CsRbMnF5 (Pmmm)

CsRbMnF5 was built from Rb2MnF5 (P4/mmm) by replacing 50% of the Rb by K in an ordered pattern, then replacing K by Cs.

We optimised the atoms and lattice with plane-wave HSE06 in VASP, keeping the symmetry. For comparison we relaxed it with r2SCAN (VASP) and the machine-learned potential SevenNet-l3i5.

Computing times, on virtual CPUs of a shared Intel Xeon server
Method | k-points | One run
HSE06 (VASP) | 3×3×3 | not given
r2SCAN (VASP) | 6×6×8 | not given
CAM-B3LYP (VASP) | 3×3×5 | not given
SevenNet-l3i5 | n/a | under 1 s on 1 CPU
PBEsol+DMFT (w2dynamics) | 8×6×6 | 18 min on 8 CPUs
One run is the wall time to compute the 8-atom cell from scratch, at fixed geometry with those k-points, plus any analysis of its bands, orbitals and charges, which differs between methods. Semilocal runs correct the energies, forces and stresses of HSE06 (VASP) for a coarse k-mesh, and a single run's time leaves them out. DMFT's k-points and times are for primitive cells, which can have fewer atoms, and one run covers its bands and all the iterations of its loop.

The formation energy's elemental references include antiferromagnetic fcc Mn. The HSE06 k-mesh is coarse, which can put its gap about 0.1 eV off. The spins were started parallel, and another order may lie lower.

Property | HSE06 | r2SCAN | SevenNet-l3i5
Band gap (eV) | 3.12 | 0.68 | n/a
Formation energy (eV/atom) | −2.893 | −3.036 | n/a
Spin moment per atom (μB) | 0.50 | 0.50 | n/a
Volume per atom (Å³) | 20.92 | 20.13 | 21.56
Bulk modulus (GPa) | n/a | n/a | 20

CAM-B3LYP typically makes a semiconductor's gap 2.5 eV too wide. The hybrid CAM-B3LYP in the program VASP disagrees on the band gap, giving 6.61 eV. TASK in the program GPAW has no result, as it didn't converge within the allowed steps. Dynamical mean-field theory (PBEsol+DMFT in w2dynamics; U = 6.8 eV and J = 0.76 eV on Mn d; a static U of 12 eV on F p) describes the paramagnet at 600 K. Such results depend on U and J, and a gap is typically 0.6 eV off. The paramagnet is an insulator, whose states are 73% Mn d just below the gap and 84% just above. It has a gap of about 3.4 eV and unscreened d moments of up to 3.9 μB.

At 0 K, SevenNet-l3i5 finds no imaginary vibration in a supercell of 64 atoms.

The crystal is orthorhombic (Pmmm). Its primitive cell in JSON:
{"lattice_angstrom": [[6.0884, 0.0, 0.0], [0.0, 6.4992, 0.0], [0.0, 0.0, 4.2286]], "species": ["F", "F", "F", "F", "F", "Mn", "Cs", "Rb"], "fractional": [[0.0, 0.0, 0.5], [0.2172, 0.2022, 0.0], [0.7828, 0.7978, 0.0], [0.7828, 0.2022, 0.0], [0.2172, 0.7978, 0.0], [0.0, 0.0, 0.0], [0.0, 0.5, 0.5], [0.5, 0.0, 0.5]]}